Computed properties of Ta3NbW2C3 (P3m1)

The starting structure is that of Ta2C (P-3m1), with 1/6 of the Ta replaced by Nb and 1/3 of the Ta replaced by W in one ordered arrangement.

The geometry is from r2SCAN (our DFT code, 500 eV cutoff) under symmetry constraints. Values from PBEsol (our DFT code) follow a separate relaxation.

Computing times, on virtual CPUs of a shared AMD EPYC server
Method | k-points | One run
r2SCAN (our DFT code) | 12×12×2 | 58 s on 1 CPU
PBEsol (our DFT code) | 12×12×2 | 33 s on 1 CPU
r2SCAN+rVV10 (VASP) | 12×12×2 | not given
TM (VASP) | 12×12×2 | not given
HSE06 (our DFT code) | 11×11×2 | 66 s on 4 CPUs
HISS (our DFT code) | 11×11×2 | 70 s on 4 CPUs
PBEsol+DMFT (w2dynamics) | 14×14×4 | not given
One run is the wall time to compute the 9-atom cell from scratch, at fixed geometry with those k-points, plus any analysis of its bands, orbitals and charges, which differs between methods. DMFT's k-points and times are for primitive cells, which can have fewer atoms, and one run covers its bands and all the iterations of its loop.

The formation energy's elemental references include diamond-cubic C. The resistivity is only the part that phonons cause in a perfect, ordered crystal, by the Boltzmann equation with harmonic phonons and no thermal expansion. In tests, half of 74 compounds measured 1.1 to 2 times r2SCAN's value, or 1.2 to 2.1 times PBEsol's, in part from their defects. A quarter measured more, carbides often several times as much, and a few about a third less than was computed. Spin-orbit coupling is left out, and can matter with Ta or W: in tests with Ta, W, Re, Ir and Pt, leaving it out put the resistivity 4 to 36% low. The mean over directions is the inverse of the mean conductivity, and is near a polycrystal's value.

The crystal is trigonal (P3m1). Its primitive cell in POSCAR format:
Ta3NbW2C3
1.0
3.0985 0 0
-1.5492 2.6834 0
0 0 14.4818
C Nb Ta W
3 1 3 2
Direct
0.3333 0.6667 0.995
0.3333 0.6667 0.3391
0.3333 0.6667 0.6666
0 0 0.2519
0.6667 0.3333 0.0811
0.6667 0.3333 0.4247
0 0 0.9086
0 0 0.586
0.6667 0.3333 0.7472

Method | Formation energy (eV/atom) | Volume per atom (Å³) | Resistivity from phonons at 300 K (mean over directions), in μΩ cm | Bulk modulus (GPa)
r2SCAN | −0.481 | 13.38 | 22.1 | n/a
PBEsol | −0.456 | 13.19 | 20.0 | 285

It has no band gap in r2SCAN, and the states at the Fermi level are mainly Ta d and W d. It has none in HSE06 or HISS either. Dynamical mean-field theory (PBEsol+DMFT in w2dynamics; U = 3 eV and J = 0.48 eV on Nb d) describes the paramagnet at 600 K. Such results depend on U and J. The paramagnet is a Fermi liquid. It has a mass enhancement of 1.0 and no large unscreened d moment.

At 0 K, r2SCAN finds no imaginary vibration in a supercell of 450 atoms.